Relaxed structures: GaP

In GaP, one Ga atom in 18 was replaced by In or Hg. All runs used one cell of 36 atoms, in which the atoms and the lattice relaxed.

In substituting for Ga in GaP (P63mc), 1 in 18, relaxed in PBEsol (VASP):
{"group": "R3m", "cell": {"a": 11.544, "c": 19.03}, "sites": [["Ga", "3a", 0, 0, 0.111], ["Ga", "3a", 0, 0, 0.7775], ["Ga", "9b", 0.1093, 0.5546, 0.9425], ["Ga", "9b", 0.1093, 0.5546, 0.2794], ["Ga", "9b", 0.111, 0.5555, 0.611], ["Ga", "18c", 0.0006, 0.3351, 0.4443], ["In", "3a", 0, 0, 0.4439], ["P", "3a", 0, 0, 0.3123], ["P", "3a", 0, 0, 0.6527], ["P", "3a", 0, 0, 0.9862], ["P", "9b", 0.0992, 0.5496, 0.1559], ["P", "9b", 0.1101, 0.555, 0.8185], ["P", "9b", 0.1111, 0.5556, 0.4863], ["P", "18c", 0.001, 0.3342, 0.9867]]}

Hg substituting for Ga in GaP (P63mc), 1 in 18, relaxed in PBEsol (VASP):
{"group": "R3m", "cell": {"a": 11.511, "c": 19.075}, "sites": [["Ga", "3a", 0, 0, 0.1108], ["Ga", "3a", 0, 0, 0.7774], ["Ga", "9b", 0.1086, 0.5543, 0.279], ["Ga", "9b", 0.1107, 0.5553, 0.6111], ["Ga", "9b", 0.1109, 0.5554, 0.9418], ["Ga", "18c", 0.0014, 0.3336, 0.4443], ["Hg", "3a", 0, 0, 0.4416], ["P", "3a", 0, 0, 0.3126], ["P", "3a", 0, 0, 0.653], ["P", "3a", 0, 0, 0.9864], ["P", "9b", 0.1013, 0.5506, 0.1566], ["P", "9b", 0.1094, 0.5547, 0.8182], ["P", "9b", 0.1109, 0.5554, 0.4867], ["P", "18c", 0.0002, 0.3319, 0.3204]]}
